Relaxed structures: GaAlB2N4

Biaxial strain was applied to GaAlB2N4 in the (0001) plane. Positive strain is tensile. Indices refer to the conventional cell of the ordered crystal (R3m). The atoms and the rest of the lattice relaxed, so that the only stress is the imposed one.

GaAlB2N4 (R3m), relaxed in BLYP (VASP):
{"group": "R3m", "cell": {"a": 2.914, "c": 28.645}, "sites": [["Al", "3a", 0, 0, 0.4933], ["B", "3a", 0, 0, 0.0087], ["B", "3a", 0, 0, 0.7481], ["Ga", "3a", 0, 0, 0.2549], ["N", "3a", 0, 0, 0.062], ["N", "3a", 0, 0, 0.3237], ["N", "3a", 0, 0, 0.5581], ["N", "3a", 0, 0, 0.8011]]}

GaAlB2N4 (R3m), relaxed in mBEEF (VASP):
{"group": "R3m", "cell": {"a": 2.859, "c": 28.228}, "sites": [["Al", "3a", 0, 0, 0.4937], ["B", "3a", 0, 0, 0.0081], ["B", "3a", 0, 0, 0.7479], ["Ga", "3a", 0, 0, 0.255], ["N", "3a", 0, 0, 0.0621], ["N", "3a", 0, 0, 0.3233], ["N", "3a", 0, 0, 0.5585], ["N", "3a", 0, 0, 0.8014]]}

GaAlB2N4 (R3m), -1% biaxial strain in the (0001) plane, relaxed in BLYP (VASP):
{"group": "R3m", "cell": {"a": 2.885, "c": 28.727}, "sites": [["Al", "3a", 0, 0, 0.5066], ["B", "3a", 0, 0, 0.252], ["B", "3a", 0, 0, 0.9913], ["Ga", "3a", 0, 0, 0.7448], ["N", "3a", 0, 0, 0.1991], ["N", "3a", 0, 0, 0.442], ["N", "3a", 0, 0, 0.6762], ["N", "3a", 0, 0, 0.938]]}

GaAlB2N4 (R3m), -1% biaxial strain in the (0001) plane, relaxed in mBEEF (VASP):
{"group": "R3m", "cell": {"a": 2.831, "c": 28.304}, "sites": [["Al", "3a", 0, 0, 0.5062], ["B", "3a", 0, 0, 0.2522], ["B", "3a", 0, 0, 0.9918], ["Ga", "3a", 0, 0, 0.7448], ["N", "3a", 0, 0, 0.1988], ["N", "3a", 0, 0, 0.4417], ["N", "3a", 0, 0, 0.6766], ["N", "3a", 0, 0, 0.9379]]}

GaAlB2N4 (R3m), +1% biaxial strain in the (0001) plane, relaxed in BLYP (VASP):
{"group": "R3m", "cell": {"a": 2.943, "c": 28.566}, "sites": [["Al", "3a", 0, 0, 0.5068], ["B", "3a", 0, 0, 0.2518], ["B", "3a", 0, 0, 0.9914], ["Ga", "3a", 0, 0, 0.7454], ["N", "3a", 0, 0, 0.1987], ["N", "3a", 0, 0, 0.4417], ["N", "3a", 0, 0, 0.6764], ["N", "3a", 0, 0, 0.938]]}

GaAlB2N4 (R3m), +1% biaxial strain in the (0001) plane, relaxed in mBEEF (VASP):
{"group": "R3m", "cell": {"a": 2.888, "c": 28.153}, "sites": [["Al", "3a", 0, 0, 0.4935], ["B", "3a", 0, 0, 0.0081], ["B", "3a", 0, 0, 0.7479], ["Ga", "3a", 0, 0, 0.2549], ["N", "3a", 0, 0, 0.0621], ["N", "3a", 0, 0, 0.3233], ["N", "3a", 0, 0, 0.5587], ["N", "3a", 0, 0, 0.8015]]}

GaAlB2N4 (R3m), +2% biaxial strain in the (0001) plane, relaxed in r2SCAN (VASP):
{"group": "R3m", "cell": {"a": 2.925, "c": 28.134}, "sites": [["Al", "3a", 0, 0, 0.5065], ["B", "3a", 0, 0, 0.252], ["B", "3a", 0, 0, 0.9919], ["Ga", "3a", 0, 0, 0.7454], ["N", "3a", 0, 0, 0.1983], ["N", "3a", 0, 0, 0.4412], ["N", "3a", 0, 0, 0.6767], ["N", "3a", 0, 0, 0.9379]]}

GaAlB2N4 (R3m), +2% biaxial strain in the (0001) plane, relaxed in PBEsol (Quantum ESPRESSO):
{"group": "R3m", "cell": {"a": 2.917, "c": 28.172}, "sites": [["Al", "3a", 0, 0, 0.5065], ["B", "3a", 0, 0, 0.2524], ["B", "3a", 0, 0, 0.992], ["Ga", "3a", 0, 0, 0.7451], ["N", "3a", 0, 0, 0.1987], ["N", "3a", 0, 0, 0.4409], ["N", "3a", 0, 0, 0.6765], ["N", "3a", 0, 0, 0.938]]}

GaAlB2N4 (R3m), +2% biaxial strain in the (0001) plane, relaxed in BLYP (VASP):
{"group": "R3m", "cell": {"a": 2.972, "c": 28.489}, "sites": [["Al", "3a", 0, 0, 0.4932], ["B", "3a", 0, 0, 0.0086], ["B", "3a", 0, 0, 0.7483], ["Ga", "3a", 0, 0, 0.2544], ["N", "3a", 0, 0, 0.062], ["N", "3a", 0, 0, 0.3235], ["N", "3a", 0, 0, 0.5584], ["N", "3a", 0, 0, 0.8015]]}

GaAlB2N4 (R3m), +2% biaxial strain in the (0001) plane, relaxed in mBEEF (VASP):
{"group": "R3m", "cell": {"a": 2.917, "c": 28.078}, "sites": [["Al", "3a", 0, 0, 0.5066], ["B", "3a", 0, 0, 0.2521], ["B", "3a", 0, 0, 0.992], ["Ga", "3a", 0, 0, 0.7451], ["N", "3a", 0, 0, 0.1984], ["N", "3a", 0, 0, 0.4411], ["N", "3a", 0, 0, 0.6767], ["N", "3a", 0, 0, 0.938]]}

GaAlB2N4 (R3m), +2% biaxial strain in the (0001) plane, other dimensions held, relaxed in r2SCAN (VASP):
{"group": "R3m", "cell": {"a": 2.925, "c": 28.301}, "sites": [["Al", "3a", 0, 0, 0.5065], ["B", "3a", 0, 0, 0.252], ["B", "3a", 0, 0, 0.9918], ["Ga", "3a", 0, 0, 0.7454], ["N", "3a", 0, 0, 0.1984], ["N", "3a", 0, 0, 0.4413], ["N", "3a", 0, 0, 0.6768], ["N", "3a", 0, 0, 0.938]]}

GaAlB2N4 (R3m), +2% biaxial strain in the (0001) plane, other dimensions held, relaxed in PBEsol (Quantum ESPRESSO):
{"group": "R3m", "cell": {"a": 2.917, "c": 28.351}, "sites": [["Al", "3a", 0, 0, 0.5064], ["B", "3a", 0, 0, 0.2523], ["B", "3a", 0, 0, 0.9919], ["Ga", "3a", 0, 0, 0.7451], ["N", "3a", 0, 0, 0.1988], ["N", "3a", 0, 0, 0.441], ["N", "3a", 0, 0, 0.6765], ["N", "3a", 0, 0, 0.938]]}

GaAlB2N4 (R3m), +2% biaxial strain in the (0001) plane, other dimensions held, relaxed in BLYP (VASP):
{"group": "R3m", "cell": {"a": 2.972, "c": 28.646}, "sites": [["Al", "3a", 0, 0, 0.4932], ["B", "3a", 0, 0, 0.0087], ["B", "3a", 0, 0, 0.7483], ["Ga", "3a", 0, 0, 0.2544], ["N", "3a", 0, 0, 0.062], ["N", "3a", 0, 0, 0.3236], ["N", "3a", 0, 0, 0.5584], ["N", "3a", 0, 0, 0.8014]]}

GaAlB2N4 (R3m), +2% biaxial strain in the (0001) plane, other dimensions held, relaxed in mBEEF (VASP):
{"group": "R3m", "cell": {"a": 2.917, "c": 28.228}, "sites": [["Al", "3a", 0, 0, 0.5066], ["B", "3a", 0, 0, 0.252], ["B", "3a", 0, 0, 0.9919], ["Ga", "3a", 0, 0, 0.7451], ["N", "3a", 0, 0, 0.1985], ["N", "3a", 0, 0, 0.4412], ["N", "3a", 0, 0, 0.6768], ["N", "3a", 0, 0, 0.938]]}
